Relaxed structures: PdSnTeSe3

A uniaxial stress strained PdSnTeSe3 along [010]. Positive strain is tensile. Indices refer to the conventional cell of the ordered crystal (P21). The atoms and the rest of the lattice relaxed, so that the only stress is the imposed one.

PdSnTeSe3 (P21), relaxed in r2SCAN:
{"group": "P2_1", "cell": {"a": 6.579, "b": 6.156, "c": 7.919, "beta": 91.07}, "sites": [["Pd", "2a", 0.0528, 0.5021, 0.2084], ["Se", "2a", 0.0398, 0.6504, 0.6704], ["Se", "2a", 0.0949, 0.8809, 0.1108], ["Se", "2a", 0.4299, 0.4229, 0.1573], ["Sn", "2a", 0.4964, 0.9753, 0.1785], ["Te", "2a", 0.2416, 0.0684, 0.5808]]}

PdSnTeSe3 (P21), -2% uniaxial strain along [010], relaxed in r2SCAN:
{"group": "P2_1", "cell": {"a": 6.602, "b": 6.033, "c": 7.987, "beta": 90.25}, "sites": [["Pd", "2a", 0.0512, 0.502, 0.2102], ["Se", "2a", 0.039, 0.6454, 0.6685], ["Se", "2a", 0.0974, 0.8842, 0.1092], ["Se", "2a", 0.4279, 0.426, 0.1599], ["Sn", "2a", 0.4986, 0.9707, 0.1745], ["Te", "2a", 0.2414, 0.0717, 0.5754]]}

PdSnTeSe3 (P21), -2% uniaxial strain along [010], relaxed in PBEsol:
{"group": "P2_1", "cell": {"a": 6.41, "b": 5.956, "c": 7.756, "beta": 90.8}, "sites": [["Pd", "2a", 0.0327, 0.5005, 0.2996], ["Se", "2a", 0.0555, 0.3553, 0.8348], ["Se", "2a", 0.092, 0.1157, 0.3962], ["Se", "2a", 0.4239, 0.5691, 0.3249], ["Sn", "2a", 0.492, 0.5324, 0.677], ["Te", "2a", 0.2616, 0.927, 0.9306]]}

PdSnTeSe3 (P21), -1% uniaxial strain along [010], relaxed in r2SCAN:
{"group": "P2_1", "cell": {"a": 6.593, "b": 6.094, "c": 7.948, "beta": 90.62}, "sites": [["Pd", "2a", 0.0517, 0.5021, 0.2091], ["Se", "2a", 0.0395, 0.6479, 0.6695], ["Se", "2a", 0.0961, 0.8824, 0.1097], ["Se", "2a", 0.4289, 0.4243, 0.1591], ["Sn", "2a", 0.4973, 0.973, 0.1762], ["Te", "2a", 0.2412, 0.0702, 0.5778]]}

PdSnTeSe3 (P21), -1% uniaxial strain along [010], relaxed in PBEsol:
{"group": "P2_1", "cell": {"a": 6.408, "b": 6.017, "c": 7.723, "beta": 90.33}, "sites": [["Pd", "2a", 0.034, 0.5005, 0.299], ["Se", "2a", 0.0539, 0.354, 0.834], ["Se", "2a", 0.0911, 0.1175, 0.3945], ["Se", "2a", 0.4235, 0.5701, 0.3288], ["Sn", "2a", 0.4935, 0.529, 0.6816], ["Te", "2a", 0.2637, 0.9288, 0.9267]]}

PdSnTeSe3 (P21), +1% uniaxial strain along [010], relaxed in r2SCAN:
{"group": "P2_1", "cell": {"a": 6.564, "b": 6.217, "c": 7.882, "beta": 91.45}, "sites": [["Pd", "2a", 0.0543, 0.5022, 0.2087], ["Se", "2a", 0.039, 0.6518, 0.671], ["Se", "2a", 0.0946, 0.8792, 0.1127], ["Se", "2a", 0.4299, 0.4217, 0.1549], ["Sn", "2a", 0.4962, 0.9782, 0.1824], ["Te", "2a", 0.2433, 0.0669, 0.584]]}

PdSnTeSe3 (P21), +1% uniaxial strain along [010], relaxed in PBEsol:
{"group": "P2_1", "cell": {"a": 6.411, "b": 6.138, "c": 7.612, "beta": 91.05}, "sites": [["Pd", "2a", 0.0357, 0.4991, 0.2033], ["Se", "2a", 0.0469, 0.6451, 0.6682], ["Se", "2a", 0.0933, 0.8786, 0.1114], ["Se", "2a", 0.4177, 0.4284, 0.1569], ["Sn", "2a", 0.4927, 0.4821, 0.8003], ["Te", "2a", 0.276, 0.0666, 0.5874]]}

PdSnTeSe3 (P21), +2% uniaxial strain along [010], relaxed in r2SCAN:
{"group": "P2_1", "cell": {"a": 6.543, "b": 6.279, "c": 7.855, "beta": 91.94}, "sites": [["Pd", "2a", 0.0564, 0.503, 0.21], ["Se", "2a", 0.0372, 0.6535, 0.672], ["Se", "2a", 0.0951, 0.8778, 0.1147], ["Se", "2a", 0.4298, 0.42, 0.1518], ["Sn", "2a", 0.4974, 0.9809, 0.1862], ["Te", "2a", 0.2459, 0.0648, 0.5877]]}

PdSnTeSe3 (P21), +2% uniaxial strain along [010], relaxed in PBEsol:
{"group": "P2_1", "cell": {"a": 6.407, "b": 6.199, "c": 7.556, "beta": 91.61}, "sites": [["Pd", "2a", 0.0358, 0.4988, 0.2043], ["Se", "2a", 0.0433, 0.645, 0.6681], ["Se", "2a", 0.0946, 0.877, 0.1147], ["Se", "2a", 0.4139, 0.4263, 0.1502], ["Sn", "2a", 0.4912, 0.4868, 0.792], ["Te", "2a", 0.2824, 0.066, 0.5945]]}

PdSnTeSe3 (P21), +2% uniaxial strain along [010], other dimensions held, relaxed in r2SCAN:
{"group": "P2_1", "cell": {"a": 6.575, "b": 6.279, "c": 7.917, "beta": 91.09}, "sites": [["Pd", "2a", 0.0578, 0.503, 0.209], ["Se", "2a", 0.0375, 0.6552, 0.6709], ["Se", "2a", 0.0947, 0.8779, 0.113], ["Se", "2a", 0.4319, 0.419, 0.1548], ["Sn", "2a", 0.4946, 0.978, 0.1798], ["Te", "2a", 0.2389, 0.0669, 0.5836]]}

PdSnTeSe3 (P21), +2% uniaxial strain along [010], other dimensions held, relaxed in PBEsol:
{"group": "P2_1", "cell": {"a": 6.411, "b": 6.199, "c": 7.677, "beta": 90.3}, "sites": [["Pd", "2a", 0.0387, 0.4993, 0.2016], ["Se", "2a", 0.0469, 0.6494, 0.6683], ["Se", "2a", 0.0909, 0.8778, 0.1104], ["Se", "2a", 0.4228, 0.4262, 0.1601], ["Sn", "2a", 0.4961, 0.4799, 0.8071], ["Te", "2a", 0.2687, 0.0673, 0.5849]]}
